Computed properties of HfCr3Al2C2 (P3m1)

This crystal was built from HfW3Al2C2 (P3m1; itself made from TiCr3Al2C2 by substitution) by replacing W by Cr.

We optimised the atoms and lattice with plane-wave LDA in VASP, keeping the symmetry. We then ran SCAN (VASP) on the result. For comparison we relaxed it with the machine-learned potential PET-OMat-S.

Computing times, on virtual CPUs of a shared server
Method | k-points | One run
LDA (VASP) | 15×15×3 | 2.5 min on 2 CPUs
SCAN (VASP) | 15×15×3 | 19 min on 1 CPU
PET-OMat-S | n/a | under 1 s on 1 CPU
One run is the wall time to compute the 8-atom cell from scratch, at fixed geometry with those k-points, plus any analysis of its bands, orbitals and charges, which differs between methods.

The density of states is a broadened average over interpolated bands, and can be 20% or more from the value at the Fermi level itself. The properties listed below are for a state with no moment on Cr. The formation energy's elemental references include diamond-cubic C.

Property | LDA | PET-OMat-S | SCAN
Formation energy (eV/atom) | −0.287 | −0.266 | n/a
Volume per atom (Å³) | 11.81 | 12.52 | n/a
Bulk modulus (GPa) | n/a | 143 | n/a
Density of states at E_F (states/eV per atom) | 0.62 | n/a | 0.51

It has no band gap in LDA, and the states at the Fermi level are mainly Cr d.

At 0 K, PET-OMat-S finds no imaginary vibration in a supercell of 32 atoms.

The crystal is trigonal (P3m1). Its primitive cell in extended XYZ format, in Å:
8
Lattice="2.9086 0 0 -1.4543 2.5189 0 0 0 12.8965" pbc="T T T"
C 0 1.679 6.136
C 0 1.679 0.093
Al 0 0 3.127
Al 1.454 0.84 9.972
Hf 0 0 7.549
Cr 1.454 0.84 5.172
Cr 1.454 0.84 1.103
Cr 0 0 11.985